Trigonal NiCuCl6 from first principles

NiCuCl6 was built from NiCuF6 (R-3) by replacing F by Cl.

We optimised the atoms and lattice with plane-wave r2SCAN in VASP, keeping the symmetry. We then ran r2SCAN-L (VASP) on the result. For comparison we relaxed it with PBEsol (Quantum ESPRESSO).

Computing times, on virtual CPUs of a shared Intel Xeon server
Method | k-points | One run
r2SCAN (VASP) | 7×7×7 | not given
r2SCAN (GPAW) | 7×7×7 | 7.3 min on 8 CPUs
PBEsol (Quantum ESPRESSO) | 7×7×7 | not given
r2SCAN-L (VASP) | 7×7×7 | not given
PBEsol+DMFT (w2dynamics) | 8×8×8 | not given
One run is the wall time to compute the 8-atom cell from scratch, at fixed geometry with those k-points, plus any analysis of its bands, orbitals and charges, which differs between methods. DMFT's k-points and times are for primitive cells, which can have fewer atoms, and one run covers its bands and all the iterations of its loop.

The properties listed below are for a state with no moment on Ni. r2SCAN-L is an orbital-free form of r2SCAN, which takes the density's Laplacian in place of the kinetic energy density. The density of states is a broadened average over interpolated bands, and can be 20% or more from the value at the Fermi level itself.

Property | Method and value
Formation energy (eV/atom) | r2SCAN gives −0.500, PBEsol gives −0.417
Volume per atom (Å³) | r2SCAN gives 19.84, PBEsol gives 19.11
Density of states at E_F (states/eV per atom) | r2SCAN gives 0.95, PBEsol gives 1.04, r2SCAN-L gives 1.03

It has no band gap in r2SCAN, and the states at the Fermi level are mainly Cl p and Cu d. The hybrid HSE06 in the program VASP has no result, as it failed a test of convergence. Dynamical mean-field theory (PBEsol+DMFT in w2dynamics; U = 9.4 eV and J = 0.98 eV on Cu d; U = 8.9 eV and J = 0.93 eV on Ni d; a static U of 4 eV on Cl p) describes the paramagnet at 600 K. Such results depend on U and J, and some true Mott insulators stay metals. The paramagnet is a Fermi liquid. It has a mass enhancement of 1.0 and no large unscreened d moment.

The crystal is trigonal (R-3). Its primitive cell in POSCAR format:
NiCuCl6
1.0
2.9509 1.7037 5.2613
-2.9509 1.7037 5.2613
0 -3.4074 5.2613
Cl Ni Cu
6 1 1
Direct
0.1136 0.4023 0.7399
0.8864 0.5977 0.2601
0.4023 0.7399 0.1136
0.5977 0.2601 0.8864
0.7399 0.1136 0.4023
0.2601 0.8864 0.5977
0.5 0.5 0.5
0 0 0